Orthorhombic LaScAl2O6 from first principles

This crystal was derived from LaYAl2O6 (Imm2; itself made from LaAlO3 by substitution) by replacing Y by Sc.

The geometry is from PBE (Quantum ESPRESSO, 90 Ry cutoff) under symmetry constraints. Single-point runs followed with rSCAN (VASP). Values from the machine-learned potential MACE-MPA-0 and LDA (VASP) follow a separate relaxation.

Computing times, on virtual CPUs of a shared server
Method | k-points | One run
PBE (Quantum ESPRESSO) | 7×7×7 | 5.6 min on 8 CPUs
LDA (VASP) | 7×7×7 | not given
rSCAN (VASP) | 7×7×7 | not given
MACE-MPA-0 | n/a | under 1 s on 1 CPU
One run is the wall time to compute the 10-atom cell from scratch, at fixed geometry with those k-points, plus any analysis of its bands, orbitals and charges, which differs between methods.

data_LaScAl2O6
_symmetry_space_group_name_H-M 'Imm2'
_symmetry_Int_Tables_number 44
_cell_length_a 5.342
_cell_length_b 7.475
_cell_length_c 5.252
_cell_angle_alpha 90
_cell_angle_beta 90
_cell_angle_gamma 90
loop_
_atom_site_label
_atom_site_fract_x
_atom_site_fract_y
_atom_site_fract_z
O1 0.2688 0.197 0.2709
O2 0 0.5 0.3761
O3 0 0 0.5699
Al1 0 0.2479 0.5001
Sc1 0.5 0 0.4661
La1 0 0 0.0042

La has 5 O at 2.28 to 2.49 Å; Sc has 5 O at 2.15 to 2.18 Å; Al has 6 O at 1.89 to 1.99 Å.

At 0 K, MACE-MPA-0 finds it unstable, with imaginary vibration at the zone centre (down to 117i cm⁻¹).

Property | Method and value
Band gap (eV) | PBE gives 3.75, rSCAN gives 4.20, LDA gives 3.67
Formation energy (eV/atom) | PBE gives −3.186, MACE-MPA-0 gives −3.371, LDA gives −3.677
Volume per atom (Å³) | PBE gives 10.49, MACE-MPA-0 gives 10.54, LDA gives 9.96
Harmonic-mean electron mass (m_e) | LDA gives 1.587
Harmonic-mean hole mass (m_e) | LDA gives 1.08

In PBE the gap is direct; the valence edge is mainly O p; the conduction edge is mainly Sc d.